Relaxed structures: Ba2HfZrO6

One point defect at a time was put into Ba2HfZrO6: O vacancy (next to 2 Hf); Li interstitial; F interstitial. The perfect cell has 30 atoms. Its lattice was held, and the atoms relaxed.

Ba2HfZrO6 (P4/mmm), relaxed in PBEsol:
{"group": "P4/mmm", "cell": {"a": 4.169, "c": 8.339}, "sites": [["Ba", "2g", 0, 0, 0.2494], ["Hf", "1c", 0.5, 0.5, 0], ["O", "2e", 0, 0.5, 0.5], ["O", "2f", 0, 0.5, 0], ["O", "2h", 0.5, 0.5, 0.249], ["Zr", "1d", 0.5, 0.5, 0.5]]}

A neutral O vacancy (next to 2 Hf) in Ba2HfZrO6 (P4/mmm), 30-atom cell, relaxed in PBEsol:
{"group": "P2/m", "cell": {"a": 5.896, "b": 8.339, "c": 9.322, "beta": 108.43}, "sites": [["Ba", "2k", 0, 0.2512, 0.5], ["Ba", "4o", 0.3343, 0.2505, 0.1663], ["Hf", "1g", 0.5, 0, 0.5], ["Hf", "2m", 0.1644, 0, 0.8321], ["O", "1a", 0, 0, 0], ["O", "1b", 0, 0.5, 0], ["O", "1e", 0.5, 0.5, 0], ["O", "2l", 0.5, 0.2487, 0.5], ["O", "2m", 0.1633, 0, 0.3357], ["O", "2m", 0.3387, 0, 0.6702], ["O", "2n", 0.1603, 0.5, 0.3383], ["O", "2n", 0.3398, 0.5, 0.6696], ["O", "4o", 0.1714, 0.2478, 0.8354], ["Zr", "1h", 0.5, 0.5, 0.5], ["Zr", "2n", 0.1674, 0.5, 0.8336]]}

A neutral Li interstitial in Ba2HfZrO6 (P4/mmm), 30-atom cell, relaxed in PBEsol:
31
Lattice="-4.1689 -4.1689 0 0 0 -8.339 8.3377 -4.1689 0" pbc="T T T"
O 4.184 -6.232 -8.332
O 4.154 -2.105 -8.332
O 0 -2.084 -8.202
O 2.084 -6.253 -6.267
O -2.019 -2.075 -6.27
Li 0 -2.084 -6.273
O 2.019 -2.093 -6.27
Ba 4.189 -7.946 -6.226
Ba -0.02 -4.561 -6.226
Ba 4.169 -4.169 -6.238
O 0 -2.084 -4.34
O 4.186 -6.208 -4.178
O -2.084 -4.169 -4.152
O 2.046 -4.18 -4.16
O 6.292 -4.158 -4.16
Zr -2.054 -2.067 -4.152
Zr 2.054 -2.102 -4.152
O 4.151 -2.129 -4.178
Zr 2.084 -6.253 -4.136
Ba 4.184 -8.313 -2.092
O 2.084 -6.253 -2.069
Ba -0.015 -4.193 -2.092
Ba 4.169 -4.169 -2.098
O -1.984 -2.069 -2.072
O 1.984 -2.1 -2.072
Hf 2.084 -6.253 -0.025
O -2.084 -4.169 -0.018
O 2.069 -4.179 -0.008
O 6.269 -4.159 -0.008
Hf -2.06 -2.069 -0.015
Hf 2.06 -2.1 -0.015

A neutral F interstitial in Ba2HfZrO6 (P4/mmm), 30-atom cell, spin-polarized, relaxed in PBEsol:
31
Lattice="-4.1689 -4.1689 0 0 0 -8.339 8.3377 -4.1689 0" pbc="T T T"
Ba 4.171 -8.126 -6.399
Ba -0.002 -4.381 -6.399
O 2.084 -6.253 -6.318
O 6.006 -6.22 -6.331
Ba 4.169 -4.169 -6.311
O 2.332 -2.118 -6.331
F 0 -2.084 -5.416
O -2.084 -4.169 -4.261
Zr 2.084 -6.253 -4.219
O 4.197 -6.141 -4.185
O 1.929 -4.169 -4.243
O 6.409 -4.168 -4.243
O 4.141 -2.196 -4.185
Zr -2.017 -2.067 -4.228
Zr 2.017 -2.102 -4.228
O 0 -2.084 -3.349
Ba 4.191 -8.203 -2.079
O 2.084 -6.253 -2.144
O 6.083 -6.25 -2.11
Ba -0.022 -4.304 -2.079
Ba 4.169 -4.169 -2.129
O 2.255 -2.088 -2.11
Hf 2.084 -6.253 -0.073
O 4.152 -6.202 -0.081
O 2.036 -4.182 -0.063
O 6.302 -4.156 -0.063
O 4.185 -2.136 -0.081
O -2.084 -4.169 -0.036
Hf -2.059 -2.062 -0.037
O 0 -2.084 -0.045
Hf 2.059 -2.106 -0.037
